Relaxed structures: TiSi

In TiSi, every Ti atom was replaced by Nb or Hf. Each began in the structure of TiSi, and the atoms and the lattice relaxed within its symmetry.

TiSi (Cmmm), relaxed in revPBE (GPAW):
{"group": "Cmmm", "cell": {"a": 3.666, "b": 4.244, "c": 3.823}, "sites": [["Si", "2d", 0, 0, 0.5], ["Ti", "2b", 0, 0.5, 0]]}

NbSi (Cmmm), unstable to distortion according to a learned potential, relaxed in PBEsol (VASP):
{"group": "Cmmm", "cell": {"a": 3.519, "b": 4.639, "c": 3.779}, "sites": [["Nb", "2b", 0, 0.5, 0], ["Si", "2d", 0, 0, 0.5]]}

NbSi (Cmmm), unstable to distortion according to a learned potential, relaxed in revPBE (GPAW):
{"group": "Cmmm", "cell": {"a": 3.575, "b": 4.723, "c": 3.799}, "sites": [["Nb", "2b", 0, 0.5, 0], ["Si", "2d", 0, 0, 0.5]]}

NbSi (Cmmm), unstable to distortion according to a learned potential, relaxed in WC (SIESTA):
{"group": "Cmmm", "cell": {"a": 3.523, "b": 4.663, "c": 3.796}, "sites": [["Nb", "2b", 0, 0.5, 0], ["Si", "2d", 0, 0, 0.5]]}

HfSi (Cmmm), unstable to distortion according to a learned potential, relaxed in revPBE (GPAW):
{"group": "Cmmm", "cell": {"a": 3.92, "b": 4.848, "c": 3.806}, "sites": [["Hf", "2b", 0, 0.5, 0], ["Si", "2d", 0, 0, 0.5]]}

HfSi (Cmmm), unstable to distortion according to a learned potential, relaxed in WC (SIESTA):
{"group": "Cmmm", "cell": {"a": 3.861, "b": 4.656, "c": 3.817}, "sites": [["Hf", "2b", 0, 0.5, 0], ["Si", "2d", 0, 0, 0.5]]}

HfSi (Cmmm), held on the lattice of TiSi, relaxed in revPBE (GPAW):
{"group": "Cmmm", "cell": {"a": 3.666, "b": 4.243, "c": 3.823}, "sites": [["Hf", "2b", 0, 0.5, 0], ["Si", "2d", 0, 0, 0.5]]}

HfSi (Cmmm), held on the lattice of TiSi, relaxed in WC (SIESTA):
{"group": "Cmmm", "cell": {"a": 3.632, "b": 4.127, "c": 3.808}, "sites": [["Hf", "2b", 0, 0.5, 0], ["Si", "2d", 0, 0, 0.5]]}
